Nb3C2 (R-3c)

Nb3C2 was derived from Zr3C2 (R-3c; itself made from Zr3N2 by substitution) by replacing Zr by Nb.

r2SCAN: meta-GGA DFT, gave the structure
HSE06: hybrid DFT, relaxed for itself
PBEsol: plane-wave DFT, relaxed for itself

Computing times, on virtual CPUs of a shared Intel Xeon server
Method | k-points | One run
r2SCAN | 7×7×7 | 70 s on 1 CPU
PBEsol | 7×7×7 | 31 s on 1 CPU
r2SCAN+SOC | 7×7×7 | 2.2 min on 1 CPU
HSE06 | 7×7×7 | 88 s on 6 CPUs
PBEsol+DMFT (w2dynamics) | 8×8×8 | not given
One run is the wall time to compute the 10-atom cell from scratch, at fixed geometry with those k-points, plus any analysis of its bands, orbitals and charges, which differs between methods. DMFT's k-points and times are for primitive cells, which can have fewer atoms, and one run covers its bands and all the iterations of its loop.

The formation energy's elemental references include diamond-cubic C. The resistivity is only the part that phonons cause in a perfect, ordered crystal, by the Boltzmann equation with harmonic phonons and no thermal expansion. In tests, half of 74 compounds measured 1.1 to 2 times r2SCAN's value, or 1.2 to 2.1 times PBEsol's, in part from their defects. A quarter measured more, carbides often several times as much, and a few about a third less than was computed. With a mean free path under about 3 nm a real metal's resistivity begins to saturate. That is left out, and may be why PBEsol puts titanium's and vanadium's about 25% high. Vanadium's is 60% high in r2SCAN, which makes its coupling too strong. The mean over directions is the inverse of the mean conductivity, and is near a polycrystal's value. HSE06 tends to make a metal's bands too wide and its moments too large, so a GGA is often nearer to measurement.

{"space_group": "R-3c (No. 167, hexagonal axes)", "abc_angstrom": [5.475, 5.475, 15.036], "angles": [90, 90, 120], "sites": [["C", "12c", 0, 0, 0.159], ["Nb", "18e", 0, 0.3245, 0.25]]}

Property | Method and value
Formation energy (eV/atom) | r2SCAN gives −0.659, HSE06 gives −0.691, PBEsol gives −0.612
Volume per atom (Å³) | r2SCAN gives 13.01, HSE06 gives 12.78, PBEsol gives 12.74
Resistivity from phonons at 300 K (mean over directions), in μΩ cm | r2SCAN gives 54.5, PBEsol gives 41.8
Bulk modulus (GPa) | PBEsol gives 273

It has no band gap in r2SCAN, and the states at the Fermi level are mainly Nb d. It has none in HSE06 either. Dynamical mean-field theory (PBEsol+DMFT in w2dynamics; U = 3 eV and J = 0.48 eV on Nb d) describes the paramagnet at 600 K. Such results depend on U and J. The paramagnet is a Fermi liquid. It has a mass enhancement of 1.1 and no large unscreened d moment.

At 0 K, r2SCAN finds no imaginary vibration in a supercell of 80 atoms.